Relaxed structures: Zn3SSe2

In Zn3SSe2, one Zn atom in 18 (next to 4 Se) was replaced by Fe or Cu. All runs used one cell of 36 atoms, in which the atoms and the lattice relaxed.

Fe substituting for Zn (next to 4 Se) in Zn3SSe2 (P31m), 1 in 18, spin-polarized, relaxed in r2SCAN (VASP):
{"group": "R3m", "cell": {"a": 11.808, "c": 19.398}, "sites": [["Fe", "3a", 0, 0, 0.9988], ["S", "18c", 0.0002, 0.3334, 0.1251], ["Se", "3a", 0, 0, 0.1251], ["Se", "3a", 0, 0, 0.4588], ["Se", "3a", 0, 0, 0.7922], ["Se", "9b", 0.1087, 0.5544, 0.2912], ["Se", "9b", 0.1088, 0.5544, 0.6243], ["Se", "9b", 0.1089, 0.5544, 0.9579], ["Zn", "3a", 0, 0, 0.3329], ["Zn", "3a", 0, 0, 0.6662], ["Zn", "9b", 0.1024, 0.5512, 0.4975], ["Zn", "9b", 0.1029, 0.5515, 0.1645], ["Zn", "9b", 0.1031, 0.5515, 0.8311], ["Zn", "18c", 0.0001, 0.3332, 0.3377]]}

Fe substituting for Zn (next to 4 Se) in Zn3SSe2 (P31m), 1 in 18, spin-polarized, relaxed in PBEsol (VASP):
{"group": "R3m", "cell": {"a": 11.736, "c": 19.295}, "sites": [["Fe", "3a", 0, 0, 0.9987], ["S", "18c", 0.0001, 0.3335, 0.792], ["Se", "3a", 0, 0, 0.1237], ["Se", "3a", 0, 0, 0.4585], ["Se", "3a", 0, 0, 0.7918], ["Se", "9b", 0.1084, 0.5542, 0.291], ["Se", "9b", 0.1086, 0.5543, 0.9577], ["Se", "9b", 0.1111, 0.5555, 0.6247], ["Zn", "3a", 0, 0, 0.3323], ["Zn", "3a", 0, 0, 0.6656], ["Zn", "9b", 0.1029, 0.5515, 0.4977], ["Zn", "9b", 0.1031, 0.5516, 0.1643], ["Zn", "9b", 0.1036, 0.5518, 0.8309], ["Zn", "18c", 0.0002, 0.3331, 0.0047]]}

Cu substituting for Zn (next to 4 Se) in Zn3SSe2 (P31m), 1 in 18, relaxed in r2SCAN (VASP):
{"group": "R3m", "cell": {"a": 11.752, "c": 19.442}, "sites": [["Cu", "3a", 0, 0, 0.0001], ["S", "18c", 0.0003, 0.3329, 0.1249], ["Se", "3a", 0, 0, 0.1238], ["Se", "3a", 0, 0, 0.4585], ["Se", "3a", 0, 0, 0.7915], ["Se", "9b", 0.1082, 0.5541, 0.2908], ["Se", "9b", 0.1082, 0.5541, 0.9581], ["Se", "9b", 0.11, 0.22, 0.9573], ["Zn", "3a", 0, 0, 0.3328], ["Zn", "3a", 0, 0, 0.6662], ["Zn", "9b", 0.1026, 0.5513, 0.4979], ["Zn", "9b", 0.1027, 0.5514, 0.1643], ["Zn", "9b", 0.1059, 0.5529, 0.8314], ["Zn", "18c", 0.0009, 0.3315, 0.0047]]}

Cu substituting for Zn (next to 4 Se) in Zn3SSe2 (P31m), 1 in 18, relaxed in PBEsol (VASP):
{"group": "R3m", "cell": {"a": 11.687, "c": 19.346}, "sites": [["Cu", "3a", 0, 0, 0.0001], ["S", "18c", 0.0002, 0.3329, 0.125], ["Se", "3a", 0, 0, 0.1231], ["Se", "3a", 0, 0, 0.4582], ["Se", "3a", 0, 0, 0.7916], ["Se", "9b", 0.108, 0.554, 0.9578], ["Se", "9b", 0.108, 0.554, 0.2907], ["Se", "9b", 0.1097, 0.2193, 0.9576], ["Zn", "3a", 0, 0, 0.3323], ["Zn", "3a", 0, 0, 0.6661], ["Zn", "9b", 0.1027, 0.5513, 0.4984], ["Zn", "9b", 0.1028, 0.5514, 0.1641], ["Zn", "9b", 0.1061, 0.553, 0.8311], ["Zn", "18c", 0.0009, 0.3316, 0.005]]}
